Crystal record: Sc7AlN8 (I4/mmm)

Sc7AlN8 was modelled from Sc7InN8 (I4/mmm; itself made from ScN by substitution) by replacing In by Al.

Structure relaxed by HSE06 in our DFT code. Relaxed separately: r2SCAN (our DFT code) and the machine-learned potential SevenNet-l3i5+D3(BJ).

Computing times, on virtual CPUs of a shared AMD EPYC server
Method | k-points | One run
HSE06 (our DFT code) | 6×6×6 | 44 s on 6 CPUs
r2SCAN (our DFT code) | 6×6×6 | 51 s on 1 CPU
mBJ (VASP) | 6×6×6 | not given
TASK (VASP) | 6×6×6 | not given
HSEsol (VASP) | 3×3×3 | not given
SevenNet-l3i5+D3(BJ) | n/a | under 1 s on 1 CPU
One run is the wall time to compute the 16-atom cell from scratch, at fixed geometry with those k-points, plus any analysis of its bands, orbitals and charges, which differs between methods.

Property | HSE06 | r2SCAN | SevenNet-l3i5+D3(BJ)
Band gap (eV) | 1.08 | 0.48 | n/a
Formation energy (eV/atom) | −1.946 | −2.044 | −1.976
Volume per atom (Å³) | 10.98 | 11.05 | 10.91
Bulk modulus (GPa) | n/a | n/a | 215
Harmonic-mean electron mass (m_e) | n/a | 0.253 | n/a
Harmonic-mean hole mass (m_e) | n/a | 0.36 | n/a

In HSE06 the gap is direct. Local-orbital LDA in the program CP2K disagrees on the band gap, giving 0.00 eV. PBEsol in our DFT code disagrees on the band gap, giving 0.00 eV.

At 0 K, PBEsol in our DFT code finds no imaginary vibration at the zone centre, though r2SCAN finds it unstable, with imaginary vibration at the zone centre (down to 125i cm⁻¹).

data_Sc7AlN8
_symmetry_space_group_name_H-M 'I4/mmm'
_symmetry_Int_Tables_number 139
_cell_length_a 4.456
_cell_length_b 4.456
_cell_length_c 17.701
_cell_angle_alpha 90
_cell_angle_beta 90
_cell_angle_gamma 90
loop_
_atom_site_label
_atom_site_fract_x
_atom_site_fract_y
_atom_site_fract_z
N1 0 0 0.1181
N2 0 0 0.375
N3 0 0.5 0
N4 0 0.5 0.25
Sc1 0 0 0.2498
Sc2 0 0.5 0.1225
Sc3 0 0 0.5
Al1 0 0 0

Sc has 6 N at 2.17 to 2.33 Å; Al has 6 N at 2.09 to 2.23 Å.